Relaxed structures: TaVC

Films of TaVC with (11-20) faces were cut to different thicknesses. Each has the bulk's composition, and bare surfaces. The in-plane lattice was held at the bulk's, and all atoms relaxed.

The (11-20) surface of TaVC (P3m1), 4.5 Å film, relaxed in PBEsol (GPAW):
9
Lattice="4.7035 0 0 0 5.1975 0 0 0 16.0009" pbc="T T F"
C 4.647 2.596 6.499
Ta 1.228 4.209 6.625
V 3.524 1.026 6.786
Ta 1.234 1.705 8
V 3.525 3.477 8
C 4.664 5.143 8
V 3.524 1.026 9.215
Ta 1.228 4.209 9.376
C 4.647 2.596 9.502

The (11-20) surface of TaVC (P3m1), 6.0 Å film, relaxed in PBEsol (GPAW):
12
Lattice="4.7035 0 0 0 5.1975 0 0 0 17.5014" pbc="T T F"
C 4.612 2.607 6.512
Ta 1.198 4.243 6.589
V 3.563 1 6.692
Ta 1.232 1.707 7.964
V 3.555 3.466 7.988
C 4.652 5.169 7.993
V 3.555 0.868 9.513
C 4.652 2.57 9.508
Ta 1.232 4.305 9.537
V 3.563 3.598 10.809
Ta 1.198 1.644 10.912
C 4.612 0.008 10.99

The (11-20) surface of TaVC (P3m1), 7.5 Å film, relaxed in PBEsol (GPAW):
15
Lattice="4.7035 0 0 0 5.1975 0 0 0 19.0019" pbc="T T F"
C 4.621 2.6 6.541
Ta 1.144 4.276 6.556
V 3.59 0.956 6.663
Ta 1.264 1.711 7.958
V 3.524 3.477 7.983
C 4.646 5.183 7.995
V 3.599 0.872 9.501
C 4.654 2.581 9.501
Ta 1.2 4.321 9.501
Ta 1.264 1.711 11.044
V 3.524 3.477 11.018
C 4.646 5.183 11.007
V 3.59 0.956 12.339
Ta 1.144 4.276 12.446
C 4.621 2.6 12.461
